Computed properties of Cd2Hg2SeS3 (C2)

This crystal was built from CdHgSe2 (I-42d) by replacing 75% of the Se by S in an ordered pattern.

r2SCAN: meta-GGA DFT (our DFT code), gave the structure
HSE06: hybrid DFT (our DFT code), relaxed for itself
PBEsol: plane-wave DFT (our DFT code), relaxed for itself

Computing times, on virtual CPUs of a shared AMD EPYC server
Method | k-points | One run
r2SCAN (our DFT code) | 6×6×6 | 2.8 min on 1 CPU
PBEsol (our DFT code) | 6×6×6 | 79 s on 1 CPU
TPSS (VASP) | 6×6×6 | not given
HSE06 (our DFT code) | 3×3×3 | 91 s on 1 CPU
One run is the wall time to compute the 8-atom cell from scratch, at fixed geometry with those k-points, plus any analysis of its bands, orbitals and charges, which differs between methods. Semilocal runs correct the energies, forces and stresses of HSE06 (our DFT code) for a coarse k-mesh, and a single run's time leaves them out.

Spin-orbit coupling is left out of the properties listed below, though the crystal holds Hg. The formation energy's elemental references include the S8 molecule. The HSE06 k-mesh is coarse, which can put its gap about 0.05 eV off.

data_Cd2Hg2SeS3
_symmetry_space_group_name_H-M 'C2'
_symmetry_Int_Tables_number 5
_cell_length_a 13.347
_cell_length_b 5.963
_cell_length_c 5.96
_cell_angle_alpha 90
_cell_angle_beta 116.48
_cell_angle_gamma 90
loop_
_atom_site_label
_atom_site_fract_x
_atom_site_fract_y
_atom_site_fract_z
S1 0 0.129 0.5
S2 0.2501 0.1253 0.253
Se1 0 0.6206 0
Cd1 0.1286 0.3676 0.3866
Hg1 0.3727 0.3824 0.129

Cd has 3 S at 2.54 to 2.55 and 1 Se at 2.65 Å; Hg has 3 S at 2.57 to 2.58 and 1 Se at 2.66 Å.

At 0 K, r2SCAN finds no imaginary vibration at the zone centre.

Property | r2SCAN | HSE06 | PBEsol
Band gap (eV) | 0.51 | 1.05 | 0.07
Formation energy (eV/atom) | −0.516 | −0.519 | −0.408
Volume per atom (Å³) | 26.53 | 26.56 | 25.84
Bulk modulus (GPa) | n/a | n/a | 58
Harmonic-mean electron mass (m_e) | 0.061 | 0.096 | n/a
Harmonic-mean hole mass (m_e) | 0.16 | 0.23 | n/a

In r2SCAN the gap is direct; the valence edge is mainly S p and Se p; the conduction edge is mainly Hg s, Cd s and S s.